KPtF6 (R-3)

The starting structure is a calculated one from the Materials Cloud three-dimensional crystals database, as copied in the data set Massive Atomic Diversity.

Structure relaxed by r2SCAN in our DFT code. Also run on that structure: the hybrid HSE06 (our DFT code). Relaxed separately: PBEsol (our DFT code).

Computing times, on virtual CPUs of a shared AMD EPYC server
Method | k-points | One run
r2SCAN (our DFT code) | 8×8×8 | 58 s on 1 CPU
r2SCAN (VASP) | 8×8×8 | not given
PBEsol (our DFT code) | 8×8×8 | 40 s on 1 CPU
OFR2 (VASP) | 8×8×8 | not given
r2SCAN+D3(BJ)+SOC (our DFT code) | 8×8×8 | 1.9 min on 1 CPU
HSE06 (our DFT code) | 7×7×7 | 54 s on 4 CPUs
HSE12 (our DFT code) | 7×7×7 | 83 s on 4 CPUs
One run is the wall time to compute the 8-atom cell from scratch, at fixed geometry with those k-points, plus any analysis of its bands, orbitals and charges, which differs between methods.

HSE06 tends to make a metal's bands too wide and its moments too large, so a GGA is often nearer to measurement. The density of states is a broadened average over interpolated bands, and can be 20% or more from the value at the Fermi level itself. A review of the runs doubts the density of states from r2SCAN+D3(BJ)+SOC (our DFT code), as the average over energy may be far from the value at the Fermi level itself, and can even change the other way.

The crystal is trigonal (R-3). Its primitive cell in POSCAR format:
KPtF6
1.0
3.6862 2.1283 2.4277
-3.6862 2.1283 2.4277
0 -4.2565 2.4277
F K Pt
6 1 1
Direct
0.2874 0.5748 0.1728
0.7126 0.4252 0.8272
0.5748 0.1728 0.2874
0.4252 0.8272 0.7126
0.1728 0.2874 0.5748
0.8272 0.7126 0.4252
0 0 0
0.5 0.5 0.5

At 0 K, PBEsol finds no imaginary vibration in a supercell of 64 atoms.

Property | Method and value
Formation energy (eV/atom) | r2SCAN gives −1.921, PBEsol gives −1.763
Volume per atom (Å³) | r2SCAN gives 14.28, PBEsol gives 14.91
Bulk modulus (GPa) | PBEsol gives 15
Density of states at E_F (states/eV per atom) | r2SCAN gives 1.29, HSE06 gives 0.78, PBEsol gives 1.35
Shear modulus (GPa) | PBEsol gives 8
Debye temperature from elasticity (K) | PBEsol gives 171

It has no band gap in r2SCAN, and the states at the Fermi level are mainly F p and Pt d. It has none in HSE06 or HSE12 either.

The measured lattice constant a is 7.41013 Å at 100 K (Motaln et al., 2026), while r2SCAN gives 7.372 Å. The measured lattice constant c is 7.28292 Å at 100 K (Motaln et al., 2026), while r2SCAN gives 7.283 Å.